Relaxed structures: WMoN2

One point defect at a time was put into WMoN2: N vacancy (next to 2 Mo and 4 W); Mo vacancy; W vacancy. The perfect cell has 32 atoms. Its lattice was held, and the atoms relaxed.

A neutral N vacancy (next to 2 Mo and 4 W) in WMoN2 (Pmm2), 32-atom cell, relaxed in LDA (VASP):
{"group": "Fmm2", "cell": {"a": 11.338, "b": 11.348, "c": 9.838}, "sites": [["Mo", "8c", 0, 0.1245, 0.9995], ["Mo", "8c", 0, 0.1247, 0.4979], ["Mo", "16e", 0.2488, 0.1251, 0.9991], ["N", "4a", 0, 0, 0.6667], ["N", "8b", 0.25, 0.25, 0.1665], ["N", "8c", 0, 0.2454, 0.1694], ["N", "8d", 0.1224, 0, 0.916], ["N", "8d", 0.1262, 0, 0.4132], ["N", "8d", 0.2493, 0, 0.1699], ["N", "16e", 0.1246, 0.2496, 0.9157], ["W", "16e", 0.1245, 0.1233, 0.2507], ["W", "16e", 0.1248, 0.1254, 0.7511]]}

A neutral Mo vacancy in WMoN2 (Pmm2), 32-atom cell, relaxed in LDA (VASP):
{"group": "Fmm2", "cell": {"a": 11.338, "b": 11.348, "c": 9.838}, "sites": [["Mo", "4a", 0, 0, 0.624], ["Mo", "8b", 0.25, 0.25, 0.1215], ["Mo", "8c", 0, 0.2421, 0.1239], ["Mo", "8d", 0.2484, 0, 0.6242], ["N", "8c", 0, 0.123, 0.7958], ["N", "8c", 0, 0.1298, 0.2943], ["N", "16e", 0.1248, 0.1257, 0.54], ["N", "16e", 0.1255, 0.128, 0.0383], ["N", "16e", 0.2483, 0.1242, 0.2929], ["W", "8d", 0.1231, 0, 0.3747], ["W", "8d", 0.1244, 0, 0.8802], ["W", "16e", 0.1255, 0.2495, 0.8764]]}

A neutral W vacancy in WMoN2 (Pmm2), 32-atom cell, relaxed in LDA (VASP):
{"group": "Fmm2", "cell": {"a": 11.338, "b": 11.348, "c": 9.838}, "sites": [["Mo", "8d", 0.1235, 0, 0.7479], ["Mo", "8d", 0.1254, 0, 0.2486], ["Mo", "16e", 0.1255, 0.2493, 0.2495], ["N", "8c", 0, 0.1228, 0.1662], ["N", "8c", 0, 0.1314, 0.6683], ["N", "16e", 0.1242, 0.1262, 0.9185], ["N", "16e", 0.1278, 0.1294, 0.4175], ["N", "16e", 0.2478, 0.1237, 0.6642], ["W", "4a", 0, 0, 0.0015], ["W", "8b", 0.25, 0.25, 0.4989], ["W", "8c", 0, 0.2416, 0.502], ["W", "8d", 0.2488, 0, 0.5003]]}
